Relaxed structures: MgZnO2

A uniaxial stress strained MgZnO2 along [0001]. Positive strain is tensile. The atoms and the rest of the lattice relaxed, so that the only stress is the imposed one.

MgZnO2 (P3m1), -1% uniaxial strain along [0001], relaxed in PBEsol (VASP):
{"group": "P3m1", "cell": {"a": 3.275, "c": 15.263}, "sites": [["Mg", "1a", 0, 0, 0.503], ["Mg", "1b", "1/3", "2/3", 0.0022], ["Mg", "1b", "1/3", "2/3", 0.6697], ["O", "1a", 0, 0, 0.0368], ["O", "1a", 0, 0, 0.3729], ["O", "1a", 0, 0, 0.7038], ["O", "1b", "1/3", "2/3", 0.2041], ["O", "1b", "1/3", "2/3", 0.54], ["O", "1b", "1/3", "2/3", 0.872], ["Zn", "1a", 0, 0, 0.1668], ["Zn", "1a", 0, 0, 0.8335], ["Zn", "1b", "1/3", "2/3", 0.3346]]}

MgZnO2 (P3m1), +1% uniaxial strain along [0001], relaxed in PBEsol (VASP):
{"group": "P3m1", "cell": {"a": 3.255, "c": 15.571}, "sites": [["Mg", "1a", 0, 0, 0.5018], ["Mg", "1b", "1/3", "2/3", 0.0012], ["Mg", "1b", "1/3", "2/3", 0.6685], ["O", "1a", 0, 0, 0.0381], ["O", "1a", 0, 0, 0.3739], ["O", "1a", 0, 0, 0.705], ["O", "1b", "1/3", "2/3", 0.2054], ["O", "1b", "1/3", "2/3", 0.5409], ["O", "1b", "1/3", "2/3", 0.8733], ["Zn", "1a", 0, 0, 0.1656], ["Zn", "1a", 0, 0, 0.8324], ["Zn", "1b", "1/3", "2/3", 0.3333]]}

MgZnO2 (P3m1), +2% uniaxial strain along [0001], relaxed in PBEsol (VASP):
{"group": "P3m1", "cell": {"a": 3.245, "c": 15.725}, "sites": [["Mg", "1a", 0, 0, 0.5013], ["Mg", "1b", "1/3", "2/3", 0.0007], ["Mg", "1b", "1/3", "2/3", 0.668], ["O", "1a", 0, 0, 0.0386], ["O", "1a", 0, 0, 0.3744], ["O", "1a", 0, 0, 0.7056], ["O", "1b", "1/3", "2/3", 0.206], ["O", "1b", "1/3", "2/3", 0.5414], ["O", "1b", "1/3", "2/3", 0.8738], ["Zn", "1a", 0, 0, 0.1651], ["Zn", "1a", 0, 0, 0.8318], ["Zn", "1b", "1/3", "2/3", 0.3327]]}

MgZnO2 (P3m1), +2% uniaxial strain along [0001], other dimensions held, relaxed in PBEsol (VASP):
{"group": "P3m1", "cell": {"a": 3.265, "c": 15.725}, "sites": [["Mg", "1a", 0, 0, 0.5015], ["Mg", "1b", "1/3", "2/3", 0.001], ["Mg", "1b", "1/3", "2/3", 0.6683], ["O", "1a", 0, 0, 0.0385], ["O", "1a", 0, 0, 0.374], ["O", "1a", 0, 0, 0.7054], ["O", "1b", "1/3", "2/3", 0.2057], ["O", "1b", "1/3", "2/3", 0.5412], ["O", "1b", "1/3", "2/3", 0.8735], ["Zn", "1a", 0, 0, 0.1653], ["Zn", "1a", 0, 0, 0.8321], ["Zn", "1b", "1/3", "2/3", 0.3328]]}
